Relaxed structures: ZrRuP

Biaxial strain was applied to ZrRuP in the (11-20) plane. Positive strain is tensile. Indices refer to the conventional cell of the ordered crystal (P-62m). The atoms and the rest of the lattice relaxed, so that the only stress is the imposed one.

ZrRuP (P-62m), relaxed in r2SCAN (VASP):
{"group": "P-62m", "cell": {"a": 6.448, "c": 3.806}, "sites": [["P", "1a", 0, 0, 0], ["P", "2d", "1/3", "2/3", 0.5], ["Ru", "3g", 0, 0.2447, 0.5], ["Zr", "3f", 0, 0.5839, 0]]}

ZrRuP (P-62m), -1% biaxial strain in the (11-20) plane, relaxed in r2SCAN (VASP):
{"group": "Amm2", "cell": {"a": 3.768, "b": 11.058, "c": 6.508}, "sites": [["P", "2a", 0, 0, 0.0041], ["P", "4e", 0.5, 0.1668, 0.4993], ["Ru", "2b", 0.5, 0, 0.7568], ["Ru", "4e", 0.5, 0.1228, 0.1215], ["Zr", "2a", 0, 0, 0.4159], ["Zr", "4d", 0, 0.2071, 0.7909]]}

ZrRuP (P-62m), -1% biaxial strain in the (11-20) plane, relaxed in PBEsol (VASP):
{"group": "Amm2", "cell": {"a": 3.734, "b": 10.995, "c": 6.469}, "sites": [["P", "2a", 0, 0, 0.0033], ["P", "4e", 0.5, 0.1666, 0.4994], ["Ru", "2b", 0.5, 0, 0.7574], ["Ru", "4e", 0.5, 0.1224, 0.1214], ["Zr", "2a", 0, 0, 0.4154], ["Zr", "4d", 0, 0.2071, 0.7912]]}

ZrRuP (P-62m), -0.5% biaxial strain in the (11-20) plane, relaxed in r2SCAN (VASP):
{"group": "Amm2", "cell": {"a": 3.787, "b": 11.113, "c": 6.477}, "sites": [["P", "2a", 0, 0, 0.002], ["P", "4e", 0.5, 0.1667, 0.4996], ["Ru", "2b", 0.5, 0, 0.756], ["Ru", "4e", 0.5, 0.1226, 0.122], ["Zr", "2a", 0, 0, 0.416], ["Zr", "4d", 0, 0.2076, 0.7914]]}

ZrRuP (P-62m), -0.5% biaxial strain in the (11-20) plane, relaxed in PBEsol (VASP):
{"group": "Amm2", "cell": {"a": 3.753, "b": 11.051, "c": 6.44}, "sites": [["P", "2a", 0, 0, 0.0017], ["P", "4e", 0.5, 0.1667, 0.4997], ["Ru", "2b", 0.5, 0, 0.7567], ["Ru", "4e", 0.5, 0.1222, 0.1217], ["Zr", "2a", 0, 0, 0.4156], ["Zr", "4d", 0, 0.2075, 0.7916]]}

ZrRuP (P-62m), +0.5% biaxial strain in the (11-20) plane, relaxed in r2SCAN (VASP):
{"group": "Amm2", "cell": {"a": 3.825, "b": 11.225, "c": 6.42}, "sites": [["P", "2a", 0, 0, 0.0019], ["P", "4e", 0.5, 0.1666, 0.4997], ["Ru", "2b", 0.5, 0, 0.2454], ["Ru", "4e", 0.5, 0.1222, 0.8773], ["Zr", "2a", 0, 0, 0.5838], ["Zr", "4d", 0, 0.2084, 0.2075]]}

ZrRuP (P-62m), +0.5% biaxial strain in the (11-20) plane, relaxed in PBEsol (VASP):
{"group": "Amm2", "cell": {"a": 3.791, "b": 11.162, "c": 6.385}, "sites": [["P", "2a", 0, 0, 0.0016], ["P", "4e", 0.5, 0.1667, 0.4997], ["Ru", "2b", 0.5, 0, 0.2446], ["Ru", "4e", 0.5, 0.1218, 0.8778], ["Zr", "2a", 0, 0, 0.5841], ["Zr", "4d", 0, 0.2082, 0.2074]]}

ZrRuP (P-62m), +1% biaxial strain in the (11-20) plane, relaxed in r2SCAN (VASP):
{"group": "Amm2", "cell": {"a": 3.844, "b": 11.281, "c": 6.393}, "sites": [["P", "2a", 0, 0, 0.0039], ["P", "4e", 0.5, 0.1665, 0.4993], ["Ru", "2b", 0.5, 0, 0.2461], ["Ru", "4e", 0.5, 0.122, 0.877], ["Zr", "2a", 0, 0, 0.5836], ["Zr", "4d", 0, 0.2088, 0.2069]]}

ZrRuP (P-62m), +1% biaxial strain in the (11-20) plane, relaxed in PBEsol (VASP):
{"group": "Amm2", "cell": {"a": 3.81, "b": 11.217, "c": 6.358}, "sites": [["P", "2a", 0, 0, 0.0032], ["P", "4e", 0.5, 0.1666, 0.4994], ["Ru", "2b", 0.5, 0, 0.2452], ["Ru", "4e", 0.5, 0.1216, 0.8776], ["Zr", "2a", 0, 0, 0.5839], ["Zr", "4d", 0, 0.2085, 0.2069]]}

ZrRuP (P-62m), +1% biaxial strain in the (11-20) plane, other dimensions held, relaxed in r2SCAN (VASP):
{"group": "Amm2", "cell": {"a": 3.844, "b": 11.281, "c": 6.449}, "sites": [["P", "2a", 0, 0, 0.0021], ["P", "4e", 0.5, 0.1666, 0.4997], ["Ru", "2b", 0.5, 0, 0.2453], ["Ru", "4e", 0.5, 0.1221, 0.8773], ["Zr", "2a", 0, 0, 0.584], ["Zr", "4d", 0, 0.2084, 0.2074]]}

ZrRuP (P-62m), +1% biaxial strain in the (11-20) plane, other dimensions held, relaxed in PBEsol (VASP):
{"group": "Amm2", "cell": {"a": 3.81, "b": 11.217, "c": 6.412}, "sites": [["P", "2a", 0, 0, 0.0018], ["P", "4e", 0.5, 0.1666, 0.4997], ["Ru", "2b", 0.5, 0, 0.2444], ["Ru", "4e", 0.5, 0.1217, 0.8778], ["Zr", "2a", 0, 0, 0.5842], ["Zr", "4d", 0, 0.2082, 0.2073]]}
